Relaxed structures: Y2O3

Films of Y2O3 with (0001) faces were cut to different thicknesses. Each has the bulk's composition, and bare surfaces. The in-plane lattice was held at the bulk's, and all atoms relaxed.

The (0001) surface of Y2O3 (P-3m1), 5.9 Å film, relaxed in PBE (Quantum ESPRESSO):
5
Lattice="3.6698 0 0 -1.8349 3.1782 0 0 0 17.1709" pbc="T T F"
O 0 2.119 6.46
Y 1.835 1.059 7.108
O 0 0 8.585
Y 0 2.119 10.063
O 1.835 1.059 10.711

The (0001) surface of Y2O3 (P-3m1), 11.8 Å film, relaxed in PBE (Quantum ESPRESSO):
10
Lattice="3.6698 0 0 -1.8349 3.1782 0 0 0 23.0689" pbc="T T F"
O 0 2.119 6.457
Y 1.835 1.059 7.104
O 0 0 8.587
Y 0 2.119 10.057
O 1.835 1.059 10.671
O 0 2.119 12.398
Y 1.835 1.059 13.012
O 0 0 14.482
Y 0 2.119 15.965
O 1.835 1.059 16.611

The (0001) surface of Y2O3 (P-3m1), 17.7 Å film, relaxed in PBE (Quantum ESPRESSO):
15
Lattice="3.6698 0 0 -1.8349 3.1782 0 0 0 28.967" pbc="T T F"
O 0 2.119 6.455
Y 1.835 1.059 7.101
O 0 0 8.585
Y 0 2.119 10.055
O 1.835 1.059 10.668
O 0 2.119 12.395
Y 1.835 1.059 13.008
O 0 0 14.483
Y 0 2.119 15.959
O 1.835 1.059 16.572
O 0 2.119 18.299
Y 1.835 1.059 18.912
O 0 0 20.382
Y 0 2.119 21.866
O 1.835 1.059 22.512
